Trigonal Mn2ZrTiO6 from first principles

The starting structure is that of MnTiO3 (R-3), with 1/2 of the Ti replaced by Zr in one ordered arrangement.

LDA: plane-wave DFT (VASP), gave the structure
SevenNet-0: machine-learned potential, relaxed for itself
LAK: meta-GGA DFT (VASP), at the LDA geometry

Computing times, on virtual CPUs of a shared server
Method | k-points | One run
LDA (VASP) | 7×7×7 | 3.2 min on 4 CPUs
LAK (VASP) | 7×7×7 | 6 min on 6 CPUs
SevenNet-0 | n/a | under 1 s on 1 CPU
One run is the wall time to compute the 10-atom cell from scratch, at fixed geometry with those k-points, plus any analysis of its bands, orbitals and charges, which differs between methods.

The formation energy's elemental references include antiferromagnetic fcc Mn. In LDA, the valence edge lies off the points of symmetry and was only roughly located, which at times puts the hole mass 10% or more off. Bulk Mn2ZrTiO6 was computed with one antiparallel order, which can lower its symmetry. At its relaxed geometry under LDA, the parallel order ends about 100 meV per magnetic atom higher, and no other order was tried.

The crystal is trigonal (R3). Its primitive cell in fractional coordinates:
a, b, c = 5.523, 5.523, 5.523 Å; α, β, γ = 55.94°, 55.94°, 55.94°
O 0.5717 0.2221 0.9493
O 0.9493 0.5717 0.2221
O 0.2221 0.9493 0.5717
O 0.4611 0.7475 0.0504
O 0.7475 0.0504 0.4611
O 0.0504 0.4611 0.7475
Ti 0.8533 0.8533 0.8533
Mn 0.3573 0.3573 0.3573
Mn 0.6435 0.6435 0.6435
Zr 0.1438 0.1438 0.1438

Zr has 6 O at 2.02 to 2.17 Å; Ti has 6 O at 1.89 to 2.07 Å; Mn has 6 O at 2.01 to 2.22 Å.

Property | Method and value
Band gap (eV) | LDA gives 0.95, LAK gives 1.78
Formation energy (eV/atom) | LDA gives −2.702
Volume per atom (Å³) | LDA gives 10.79, SevenNet-0 gives 12.01
Bulk modulus (GPa) | SevenNet-0 gives 140
Harmonic-mean electron mass (m_e) | LAK gives 2.582
Harmonic-mean hole mass (m_e) | LDA gives 2.50

In LDA the gap is indirect; the valence edge is mainly Mn d; the conduction edge is mainly Ti d and Mn d.

At 0 K, SevenNet-0 finds no imaginary vibration in a supercell of 80 atoms.